Computed properties of ZnTl3AsSe4 (P1)

ZnTl3AsSe4 was modelled from ZnIn3AsSe4 (P1) by replacing In by Tl.

How was it computed?
Structure relaxed by HSE06 in the program VASP. Relaxed separately: r2SCAN (VASP) and the machine-learned potential PET-MAD-S 1.6+D3(BJ).

Computing times, on virtual CPUs of a shared Intel Xeon server
Method | k-points | One run
HSE06 (VASP) | 3×3×3 | not given
r2SCAN (VASP) | 5×4×4 | not given
MS2 (GPAW) | 5×4×4 | 4.4 min on 8 CPUs
TASK (GPAW) | 5×4×4 | 4.5 min on 4 CPUs
PBE0 (VASP) | 3×2×2 | not given
PET-MAD-S 1.6+D3(BJ) | n/a | under 1 s on 1 CPU
One run is the wall time to compute the 9-atom cell from scratch, at fixed geometry with those k-points, plus any analysis of its bands, orbitals and charges, which differs between methods. Semilocal runs correct the energies, forces and stresses of HSE06 (VASP) for a coarse k-mesh, and a single run's time leaves them out.

Spin-orbit coupling is left out of the properties listed below, though the crystal holds Tl. The HSE06 k-mesh is coarse, which can put its gap about 0.05 eV off.

Where are the atoms?
The crystal is triclinic (P1). Its primitive cell in extended XYZ format, in Å:
9
Lattice="-5.9697 0.0111 -0.0106 -2.9643 -6.6215 -0.0128 -2.9853 0.0578 6.6849" pbc="T T T"
Zn -3.003 -6.557 0.007
As -7.508 -1.786 6.051
Se -7.367 -4.828 0.789
Se -4.48 -3.511 3.278
Se -1.421 -0.512 1.983
Se -7.173 -5.909 4.607
Tl -8.847 -3.976 5.399
Tl -2.862 -2.652 1.269
Tl -5.857 -1.323 4.023

What does the calculation predict?
Property | Method and value
Band gap (eV) | HSE06 gives 0.74, r2SCAN gives 0.34
Formation energy (eV/atom) | HSE06 gives −0.301, r2SCAN gives −0.308, PET-MAD-S 1.6+D3(BJ) gives −0.314
Volume per atom (Å³) | HSE06 gives 29.41, r2SCAN gives 29.20, PET-MAD-S 1.6+D3(BJ) gives 28.29
Bulk modulus (GPa) | PET-MAD-S 1.6+D3(BJ) gives 32

In HSE06 the valence edge is mainly Se p. PBE0 typically makes a semiconductor's gap 0.5 eV too wide. The hybrid PBE0 in the program VASP disagrees on the band gap, giving 1.35 eV. All-electron LDA in the program FLEUR disagrees on the band gap, giving 0.09 eV.

What is known of its stability?
At 0 K, PET-MAD-S 1.6+D3(BJ) finds no imaginary vibration in a supercell of 72 atoms.